Relaxed structures: BaRhCoSn2

In BaRhCoSn2, a fraction x of the Ba atoms was replaced by Sr. Every composition used one cell of 20 atoms with 4 of these sites, and the atoms and the lattice relaxed.

BaRhCoSn2 (P4/nmm), relaxed in r2SCAN:
{"group": "P4/nmm", "origin": 2, "cell": {"a": 4.591, "c": 10.605}, "sites": [["Ba", "2c", 0.25, 0.25, 0.7532], ["Co", "2c", 0.25, 0.25, 0.3774], ["Rh", "2a", 0.25, 0.75, 0], ["Sn", "2b", 0.25, 0.75, 0.5], ["Sn", "2c", 0.25, 0.25, 0.1285]]}

BaRhCoSn2 (P4/nmm), relaxed in PBEsol:
{"group": "P4/nmm", "origin": 2, "cell": {"a": 4.539, "c": 10.509}, "sites": [["Ba", "2c", 0.25, 0.25, 0.7534], ["Co", "2c", 0.25, 0.25, 0.3775], ["Rh", "2a", 0.25, 0.75, 0], ["Sn", "2b", 0.25, 0.75, 0.5], ["Sn", "2c", 0.25, 0.25, 0.1308]]}

BaRhCoSn2 (P4/nmm), relaxed in r2SCAN+rVV10:
{"group": "P4/nmm", "origin": 2, "cell": {"a": 4.57, "c": 10.541}, "sites": [["Ba", "2c", 0.25, 0.25, 0.7534], ["Co", "2c", 0.25, 0.25, 0.3773], ["Rh", "2a", 0.25, 0.75, 0], ["Sn", "2b", 0.25, 0.75, 0.5], ["Sn", "2c", 0.25, 0.25, 0.1293]]}

BaRhCoSn2 (P4/nmm), relaxed in HSE06:
{"group": "P4/nmm", "origin": 2, "cell": {"a": 4.584, "c": 10.479}, "sites": [["Ba", "2c", 0.25, 0.25, 0.7523], ["Co", "2c", 0.25, 0.25, 0.3786], ["Rh", "2a", 0.25, 0.75, 0], ["Sn", "2b", 0.25, 0.75, 0.5], ["Sn", "2c", 0.25, 0.25, 0.1284]]}

Ba3SrRh4Co4Sn8 (I4mm), relaxed in PBEsol:
{"group": "I4mm", "cell": {"a": 6.394, "c": 20.93}, "sites": [["Ba", "2a", 0, 0, 0.3733], ["Ba", "4b", 0, 0.5, 0.1265], ["Co", "2a", 0, 0, 0.0625], ["Co", "2a", 0, 0, 0.5591], ["Co", "4b", 0, 0.5, 0.4382], ["Rh", "8c", 0.246, 0.246, 0.7511], ["Sn", "2a", 0, 0, 0.1872], ["Sn", "2a", 0, 0, 0.6829], ["Sn", "4b", 0, 0.5, 0.3168], ["Sn", "8c", 0.2476, 0.2476, 0.9988], ["Sr", "2a", 0, 0, 0.8724]]}

Ba3SrRh4Co4Sn8 (I4mm), relaxed in r2SCAN+rVV10:
{"group": "I4mm", "cell": {"a": 6.435, "c": 20.98}, "sites": [["Ba", "2a", 0, 0, 0.3734], ["Ba", "4b", 0, 0.5, 0.1264], ["Co", "2a", 0, 0, 0.0624], ["Co", "2a", 0, 0, 0.5593], ["Co", "4b", 0, 0.5, 0.438], ["Rh", "8c", 0.2464, 0.2464, 0.7513], ["Sn", "2a", 0, 0, 0.1877], ["Sn", "2a", 0, 0, 0.6841], ["Sn", "4b", 0, 0.5, 0.3162], ["Sn", "8c", 0.2474, 0.2474, 0.9986], ["Sr", "2a", 0, 0, 0.8725]]}

Ba3SrRh4Co4Sn8 (I4mm), relaxed in HSE06:
{"group": "I4mm", "cell": {"a": 6.459, "c": 20.833}, "sites": [["Ba", "2a", 0, 0, 0.3736], ["Ba", "4b", 0, 0.5, 0.1259], ["Co", "2a", 0, 0, 0.0609], ["Co", "2a", 0, 0, 0.5592], ["Co", "4b", 0, 0.5, 0.4386], ["Rh", "8c", 0.2473, 0.2473, 0.7514], ["Sn", "2a", 0, 0, 0.1878], ["Sn", "2a", 0, 0, 0.6852], ["Sn", "4b", 0, 0.5, 0.3161], ["Sn", "8c", 0.248, 0.248, 0.9984], ["Sr", "2a", 0, 0, 0.873]]}

BaSrRh2Co2Sn4 (Imma), relaxed in PBEsol:
{"group": "Imma", "cell": {"a": 6.359, "b": 6.384, "c": 20.82}, "sites": [["Ba", "4e", 0, 0.25, 0.1265], ["Co", "4e", 0, 0.25, 0.4368], ["Co", "4e", 0, 0.25, 0.9406], ["Rh", "8g", 0.25, 0.008, 0.75], ["Sn", "4e", 0, 0.25, 0.3141], ["Sn", "4e", 0, 0.25, 0.8186], ["Sn", "8f", 0.2449, 0, 0.5], ["Sr", "4e", 0, 0.25, 0.6275]]}

BaSrRh2Co2Sn4 (Imma), relaxed in r2SCAN+rVV10:
{"group": "Imma", "cell": {"a": 6.4, "b": 6.419, "c": 20.853}, "sites": [["Ba", "4e", 0, 0.25, 0.1264], ["Co", "4e", 0, 0.25, 0.4368], ["Co", "4e", 0, 0.25, 0.9403], ["Rh", "8g", 0.25, 0.0072, 0.75], ["Sn", "4e", 0, 0.25, 0.3138], ["Sn", "4e", 0, 0.25, 0.8177], ["Sn", "8f", 0.2445, 0, 0.5], ["Sr", "4e", 0, 0.25, 0.6274]]}

BaSrRh2Co2Sn4 (Imma), relaxed in HSE06:
{"group": "Imma", "cell": {"a": 6.435, "b": 6.439, "c": 20.691}, "sites": [["Ba", "4e", 0, 0.25, 0.1262], ["Co", "4e", 0, 0.25, 0.4382], ["Co", "4e", 0, 0.25, 0.9403], ["Rh", "8g", 0.25, 0.0055, 0.75], ["Sn", "4e", 0, 0.25, 0.314], ["Sn", "4e", 0, 0.25, 0.8167], ["Sn", "8f", 0.2457, 0, 0.5], ["Sr", "4e", 0, 0.25, 0.6269]]}

BaSr3Rh4Co4Sn8 (I4mm), relaxed in PBEsol:
{"group": "I4mm", "cell": {"a": 6.35, "c": 20.701}, "sites": [["Ba", "2a", 0, 0, 0.1262], ["Co", "2a", 0, 0, 0.4366], ["Co", "2a", 0, 0, 0.9402], ["Co", "4b", 0, 0.5, 0.0608], ["Rh", "8c", 0.2464, 0.2464, 0.7511], ["Sn", "2a", 0, 0, 0.3156], ["Sn", "2a", 0, 0, 0.8197], ["Sn", "4b", 0, 0.5, 0.184], ["Sn", "8c", 0.2476, 0.2476, 0.4988], ["Sr", "2a", 0, 0, 0.6273], ["Sr", "4b", 0, 0.5, 0.3726]]}

BaSr3Rh4Co4Sn8 (I4mm), relaxed in r2SCAN+rVV10:
{"group": "I4mm", "cell": {"a": 6.385, "c": 20.727}, "sites": [["Ba", "2a", 0, 0, 0.1261], ["Co", "2a", 0, 0, 0.4365], ["Co", "2a", 0, 0, 0.9399], ["Co", "4b", 0, 0.5, 0.0609], ["Rh", "8c", 0.2466, 0.2466, 0.7512], ["Sn", "2a", 0, 0, 0.3154], ["Sn", "2a", 0, 0, 0.8191], ["Sn", "4b", 0, 0.5, 0.1847], ["Sn", "8c", 0.2473, 0.2473, 0.4986], ["Sr", "2a", 0, 0, 0.6272], ["Sr", "4b", 0, 0.5, 0.3727]]}

BaSr3Rh4Co4Sn8 (I4mm), relaxed in HSE06:
{"group": "I4mm", "cell": {"a": 6.415, "c": 20.555}, "sites": [["Ba", "2a", 0, 0, 0.1259], ["Co", "2a", 0, 0, 0.4377], ["Co", "2a", 0, 0, 0.9401], ["Co", "4b", 0, 0.5, 0.06], ["Rh", "8c", 0.2473, 0.2473, 0.7513], ["Sn", "2a", 0, 0, 0.3156], ["Sn", "2a", 0, 0, 0.8183], ["Sn", "4b", 0, 0.5, 0.1853], ["Sn", "8c", 0.2478, 0.2478, 0.4985], ["Sr", "2a", 0, 0, 0.6267], ["Sr", "4b", 0, 0.5, 0.373]]}

SrRhCoSn2 (P4/nmm), relaxed in r2SCAN:
{"group": "P4/nmm", "origin": 2, "cell": {"a": 4.517, "c": 10.343}, "sites": [["Co", "2c", 0.25, 0.25, 0.3775], ["Rh", "2a", 0.25, 0.75, 0], ["Sn", "2b", 0.25, 0.75, 0.5], ["Sn", "2c", 0.25, 0.25, 0.1331], ["Sr", "2c", 0.25, 0.25, 0.7541]]}

SrRhCoSn2 (P4/nmm), relaxed in PBEsol:
{"group": "P4/nmm", "origin": 2, "cell": {"a": 4.475, "c": 10.292}, "sites": [["Co", "2c", 0.25, 0.25, 0.3778], ["Rh", "2a", 0.25, 0.75, 0], ["Sn", "2b", 0.25, 0.75, 0.5], ["Sn", "2c", 0.25, 0.25, 0.1346], ["Sr", "2c", 0.25, 0.25, 0.7543]]}

SrRhCoSn2 (P4/nmm), relaxed in r2SCAN+rVV10:
{"group": "P4/nmm", "origin": 2, "cell": {"a": 4.497, "c": 10.298}, "sites": [["Co", "2c", 0.25, 0.25, 0.3775], ["Rh", "2a", 0.25, 0.75, 0], ["Sn", "2b", 0.25, 0.75, 0.5], ["Sn", "2c", 0.25, 0.25, 0.1336], ["Sr", "2c", 0.25, 0.25, 0.7541]]}

SrRhCoSn2 (P4/nmm), relaxed in HSE06:
{"group": "P4/nmm", "origin": 2, "cell": {"a": 4.521, "c": 10.2}, "sites": [["Co", "2c", 0.25, 0.25, 0.3794], ["Rh", "2a", 0.25, 0.75, 0], ["Sn", "2b", 0.25, 0.75, 0.5], ["Sn", "2c", 0.25, 0.25, 0.1329], ["Sr", "2c", 0.25, 0.25, 0.7537]]}
